Relaxed structures: LaScNi2Ga2

One point defect at a time was put into LaScNi2Ga2: Sc vacancy; Ga-on-Sc antisite. The perfect cell has 24 atoms. Its lattice was held, and the atoms relaxed.

LaScNi2Ga2 (P-3m1), relaxed in PBEsol:
{"group": "P-3m1", "cell": {"a": 4.253, "c": 6.817}, "sites": [["Ga", "2d", "1/3", "2/3", 0.6971], ["La", "1a", 0, 0, 0], ["Ni", "2d", "1/3", "2/3", 0.3095], ["Sc", "1b", 0, 0, 0.5]]}

LaScNi2Ga2 (P-3m1), relaxed in r2SCAN+rVV10+SOC:
{"group": "P-3m1", "cell": {"a": 4.261, "c": 6.926}, "sites": [["Ga", "2d", "1/3", "2/3", 0.6957], ["La", "1a", 0, 0, 0], ["Ni", "2d", "1/3", "2/3", 0.3125], ["Sc", "1b", 0, 0, 0.5]]}

A neutral Sc vacancy in LaScNi2Ga2 (P-3m1), 24-atom cell, relaxed in r2SCAN:
{"group": "C2/m", "cell": {"a": 13.933, "b": 8.55, "c": 10.166, "beta": 133.26}, "sites": [["Ga", "4i", 0.2272, 0.5, 0.6684], ["Ga", "4i", 0.2374, 0.5, 0.3109], ["Ga", "8j", 0.0086, 0.2615, 0.8403], ["La", "4h", 0, 0.2396, 0.5], ["La", "4i", 0.2424, 0.5, 0.0024], ["Ni", "4i", 0.0702, 0.5, 0.3428], ["Ni", "4i", 0.0925, 0, 0.3345], ["Ni", "8j", 0.1796, 0.2431, 0.1693], ["Sc", "2a", 0, 0, 0], ["Sc", "4f", 0.25, 0.25, 0.5]]}

A neutral Sc vacancy in LaScNi2Ga2 (P-3m1), 24-atom cell, relaxed in PBEsol:
{"group": "C2/m", "cell": {"a": 13.633, "b": 8.505, "c": 10.036, "beta": 132.78}, "sites": [["Ga", "4i", 0.057, 0.5, 0.3328], ["Ga", "4i", 0.0744, 0, 0.3045], ["Ga", "8j", 0.1665, 0.2348, 0.1575], ["La", "4h", 0, 0.2356, 0.5], ["La", "4i", 0.2405, 0, 0.994], ["Ni", "4i", 0.2203, 0.5, 0.6575], ["Ni", "4i", 0.2468, 0.5, 0.3344], ["Ni", "8j", 0.0142, 0.2577, 0.8301], ["Sc", "2b", 0, 0.5, 0], ["Sc", "4f", 0.25, 0.25, 0.5]]}

A neutral Sc vacancy in LaScNi2Ga2 (P-3m1), 24-atom cell, relaxed in r2SCAN+rVV10+SOC:
{"group": "C2/m", "cell": {"a": 13.852, "b": 8.522, "c": 10.121, "beta": 133.18}, "sites": [["Ga", "4i", 0.2264, 0.5, 0.668], ["Ga", "4i", 0.235, 0.5, 0.3087], ["Ga", "8j", 0.0087, 0.263, 0.8412], ["La", "4h", 0, 0.2382, 0.5], ["La", "4i", 0.2443, 0.5, 0.0039], ["Ni", "4i", 0.0684, 0.5, 0.3428], ["Ni", "4i", 0.0909, 0, 0.3343], ["Ni", "8j", 0.1807, 0.2429, 0.1694], ["Sc", "2a", 0, 0, 0], ["Sc", "4f", 0.25, 0.25, 0.5]]}

A neutral Ga-on-Sc antisite in LaScNi2Ga2 (P-3m1), 24-atom cell, relaxed in r2SCAN:
{"group": "C2/m", "cell": {"a": 13.933, "b": 8.55, "c": 10.166, "beta": 133.26}, "sites": [["Ga", "2b", 0, 0.5, 0], ["Ga", "4i", 0.2251, 0, 0.667], ["Ga", "4i", 0.2323, 0.5, 0.668], ["Ga", "8j", 0.025, 0.2491, 0.8338], ["La", "4h", 0, 0.2534, 0.5], ["La", "4i", 0.245, 0.5, 0.9977], ["Ni", "4i", 0.0919, 0, 0.3338], ["Ni", "4i", 0.0938, 0.5, 0.3209], ["Ni", "8j", 0.146, 0.2596, 0.1606], ["Sc", "2a", 0, 0, 0], ["Sc", "4f", 0.25, 0.25, 0.5]]}

A neutral Ga-on-Sc antisite in LaScNi2Ga2 (P-3m1), 24-atom cell, relaxed in PBEsol:
{"group": "C2/m", "cell": {"a": 13.633, "b": 8.505, "c": 10.036, "beta": 132.78}, "sites": [["Ga", "2a", 0, 0, 0], ["Ga", "4i", 0.0631, 0.5, 0.3312], ["Ga", "4i", 0.0679, 0, 0.3306], ["Ga", "8j", 0.1821, 0.2482, 0.1657], ["La", "4h", 0, 0.2484, 0.5], ["La", "4i", 0.2437, 0, 0.998], ["Ni", "4i", 0.2389, 0.5, 0.6664], ["Ni", "4i", 0.2491, 0, 0.6671], ["Ni", "8j", 0.0075, 0.2479, 0.8356], ["Sc", "2b", 0, 0.5, 0], ["Sc", "4f", 0.25, 0.25, 0.5]]}

A neutral Ga-on-Sc antisite in LaScNi2Ga2 (P-3m1), 24-atom cell, relaxed in r2SCAN+rVV10+SOC:
{"group": "C2/m", "cell": {"a": 13.852, "b": 8.522, "c": 10.121, "beta": 133.18}, "sites": [["Ga", "2b", 0, 0.5, 0], ["Ga", "4i", 0.2248, 0, 0.667], ["Ga", "4i", 0.2323, 0.5, 0.668], ["Ga", "8j", 0.0252, 0.2492, 0.8339], ["La", "4h", 0, 0.2536, 0.5], ["La", "4i", 0.2453, 0.5, 0.9976], ["Ni", "4i", 0.0908, 0, 0.3338], ["Ni", "4i", 0.0932, 0.5, 0.3211], ["Ni", "8j", 0.1469, 0.2595, 0.1607], ["Sc", "2a", 0, 0, 0], ["Sc", "4f", 0.25, 0.25, 0.5]]}
